Relaxed structures: HfIr3

Films of HfIr3 with (111) faces were cut to different thicknesses. Each has the bulk's composition, and bare surfaces. The in-plane lattice was held at the bulk's, and all atoms relaxed.

The (111) surface of HfIr3 (Pm-3m), 4.5 Å film, relaxed in PBEsol (VASP):
8
Lattice="5.5449 0 0 -2.7725 4.802 0 0 0 15.2637" pbc="T T F"
Hf 2.772 1.601 6.465
Ir 0 1.668 6.601
Ir -1.328 3.968 6.601
Ir 1.328 3.968 6.601
Ir 1.445 0.834 8.663
Ir 4.1 0.834 8.663
Ir 2.772 3.134 8.663
Hf 0 3.201 8.799

The (111) surface of HfIr3 (Pm-3m), 6.8 Å film, relaxed in PBEsol (VASP):
12
Lattice="5.5449 0 0 -2.7725 4.802 0 0 0 17.5274" pbc="T T F"
Hf 2.772 1.601 6.527
Ir 0 1.612 6.576
Ir -1.376 3.996 6.576
Ir 1.376 3.996 6.576
Ir 1.386 0.8 8.764
Ir 4.159 0.8 8.764
Hf 0 3.201 8.764
Ir 2.772 3.201 8.764
Hf 0 0 11
Ir -1.376 2.407 10.952
Ir 1.376 2.407 10.952
Ir 0 4.791 10.952

The (111) surface of HfIr3 (Pm-3m), 9.1 Å film, relaxed in PBEsol (VASP):
16
Lattice="5.5449 0 0 -2.7725 4.802 0 0 0 19.7911" pbc="T T F"
Hf 2.772 1.601 6.525
Ir 0 1.61 6.572
Ir -1.378 3.997 6.572
Ir 1.378 3.997 6.572
Ir 1.402 0.81 8.768
Ir 4.143 0.81 8.768
Hf 0 3.201 8.752
Ir 2.772 3.183 8.768
Hf 0 0 11.039
Ir 2.772 0.018 11.023
Ir 1.402 2.392 11.023
Ir 4.143 2.392 11.023
Ir 0 1.592 13.219
Ir -1.394 4.006 13.219
Ir 1.394 4.006 13.219
Hf 2.772 1.601 13.266
